Computed properties of Pd6NiGa (P4/mmm)

The starting structure is a calculated one from the Alexandria database (agm005811737).

The geometry is from r2SCAN (VASP, 450 eV cutoff) under symmetry constraints. Values from PBEsol (VASP), the machine-learned potential PET-OMat-S and optPBE-vdW (VASP) follow a separate relaxation.

Computing times, on virtual CPUs of a shared Intel Xeon server
Method | k-points | One run
r2SCAN (VASP) | 7×7×10 | not given
r2SCAN (GPAW) | 7×7×10 | 7.5 min on 8 CPUs
PBEsol (VASP) | 7×7×10 | not given
optPBE-vdW (VASP) | 7×7×10 | not given
PET-OMat-S | n/a | under 1 s on 1 CPU
One run is the wall time to compute the 8-atom cell from scratch, at fixed geometry with those k-points, plus any analysis of its bands, orbitals and charges, which differs between methods.

A machine-learned potential finds that this structure, once disturbed, distorts and gains at least 6 meV per atom. The properties listed below are for a state with no moment on Ni. optPBE-vdW is a nonlocal van der Waals functional whose exchange was fitted to molecular dimers. The density of states is a broadened average over interpolated bands, and can be 20% or more from the value at the Fermi level itself.

The crystal is tetragonal (P4/mmm). Its primitive cell in extended XYZ format, in Å:
8
Lattice="3.8564 -3.8564 0 3.8564 3.8564 0 0 0 3.8436" pbc="T T T"
Ni 0 0 0
Ga 3.856 0 0
Pd 1.928 1.928 0
Pd 1.928 -1.928 0
Pd 1.919 0 1.922
Pd 5.793 0 1.922
Pd 3.856 -1.937 1.922
Pd 3.856 1.937 1.922

Method | Formation energy (eV/atom) | Volume per atom (Å³) | Density of states at E_F (states/eV per atom)
r2SCAN | −0.197 | 14.29 | 1.44
PBEsol | −0.217 | 13.94 | 1.45
PET-OMat-S | −0.212 | 14.67 | n/a
optPBE-vdW | −0.193 | 14.82 | 1.61

It has no band gap in r2SCAN, and the states at the Fermi level are mainly Pd d and Ni d.

At 0 K, PET-OMat-S finds it unstable, with imaginary vibration at the zone centre (down to 26i cm⁻¹).